Computed properties of Ga3Al3AsP2Sb3 (P31m)

Ga3Al3AsP2Sb3 was derived from GaAlAsSb (P3m1; itself made from GaSb by substitution) by replacing 66.7% of the As by P in an ordered pattern.

We optimised the atoms and lattice with plane-wave PBE in VASP, keeping the symmetry. We then ran r2SCAN+D3(BJ) (GPAW) on the result. For comparison we relaxed it with the machine-learned potential PET-MAD-S 1.6+D3(BJ).

Computing times, on virtual CPUs of a shared server
Method | k-points | One run
PBE (VASP) | 4×4×4 | not given
r2SCAN+D3(BJ) (GPAW) | 4×4×4 | 13 min on 4 CPUs
PET-MAD-S 1.6+D3(BJ) | n/a | under 1 s on 1 CPU
One run is the wall time to compute the 12-atom cell from scratch, at fixed geometry with those k-points, plus any analysis of its bands, orbitals and charges, which differs between methods.

The formation energy's elemental references include orthorhombic P.

Band gap (eV): PBE gives 0.17, r2SCAN+D3(BJ) gives 0.61
Formation energy (eV/atom): PBE gives −0.273, PET-MAD-S 1.6+D3(BJ) gives −0.352
Volume per atom (Å³): PBE gives 25.59, PET-MAD-S 1.6+D3(BJ) gives 24.56
Bulk modulus (GPa): PBE gives 59, PET-MAD-S 1.6+D3(BJ) gives 65

The PBE gap is so narrow that the bands may be crossed or inverted.

At 0 K, PBE finds no imaginary vibration at the zone centre.

The crystal is trigonal (P31m). Its primitive cell in extended XYZ format, in Å:
12
Lattice="0 0 -6.8627 6.2251 3.5941 0 6.2251 -3.5941 0" pbc="T T T"
Al 2.075 1.128 -0.145
Al 6.164 1.233 -0.145
Al 4.211 -2.361 -0.145
Ga 0 0 -3.249
Ga 4.15 0 -3.249
Ga 8.3 0 -3.343
P 0 0 -0.845
P 4.15 0 -0.845
As 8.3 0 -0.847
Sb 2.075 1.174 -4.308
Sb 6.204 1.21 -4.308
Sb 4.171 -2.384 -4.308